Relaxed structures: CaNi2Si2

Films of CaNi2Si2 with (100) faces were cut to different thicknesses. Each has the bulk's composition, and bare surfaces. The in-plane lattice was held at the bulk's, and all atoms relaxed.

The (100) surface of CaNi2Si2 (I4/mmm), 3.9 Å film, relaxed in PBEsol (VASP):
10
Lattice="9.5774 0 0 0 3.9475 0 0 0 14.9714" pbc="T T F"
Si 1.233 1.974 6.352
Si 8.345 1.974 6.352
Ca 4.789 1.974 6.533
Ni 2.224 0 6.779
Ni 7.354 0 6.779
Ni 2.565 1.974 8.193
Ni 7.012 1.974 8.193
Ca 0 0 8.438
Si 3.556 0 8.619
Si 6.021 0 8.619

The (100) surface of CaNi2Si2 (I4/mmm), 5.9 Å film, relaxed in PBEsol (VASP):
15
Lattice="9.5774 0 0 0 3.9475 0 0 0 16.9429" pbc="T T F"
Si 1.289 1.974 6.43
Ca 4.789 1.974 6.415
Si 8.288 1.974 6.43
Ni 2.258 0 6.757
Ni 7.319 0 6.757
Ca 0 0 8.471
Si 3.62 0 8.471
Si 5.958 0 8.471
Ni 2.428 1.974 8.471
Ni 7.15 1.974 8.471
Ni 2.258 0 10.186
Ni 7.319 0 10.186
Si 1.289 1.974 10.513
Ca 4.789 1.974 10.527
Si 8.288 1.974 10.513

The (100) surface of CaNi2Si2 (I4/mmm), 7.9 Å film, relaxed in PBEsol (VASP):
20
Lattice="9.5774 0 0 0 3.9475 0 0 0 18.9143" pbc="T T F"
Si 1.312 1.974 6.392
Si 8.266 1.974 6.392
Ca 4.789 1.974 6.461
Ni 2.297 0 6.737
Ni 7.281 0 6.737
Ca 0 0 8.366
Ni 2.414 1.974 8.45
Ni 7.163 1.974 8.45
Si 3.581 0 8.54
Si 5.997 0 8.54
Si 1.208 1.974 10.374
Si 8.369 1.974 10.374
Ni 2.375 0 10.464
Ni 7.203 0 10.464
Ca 4.789 1.974 10.548
Ni 2.492 1.974 12.177
Ni 7.085 1.974 12.177
Ca 0 0 12.453
Si 3.477 0 12.522
Si 6.1 0 12.522
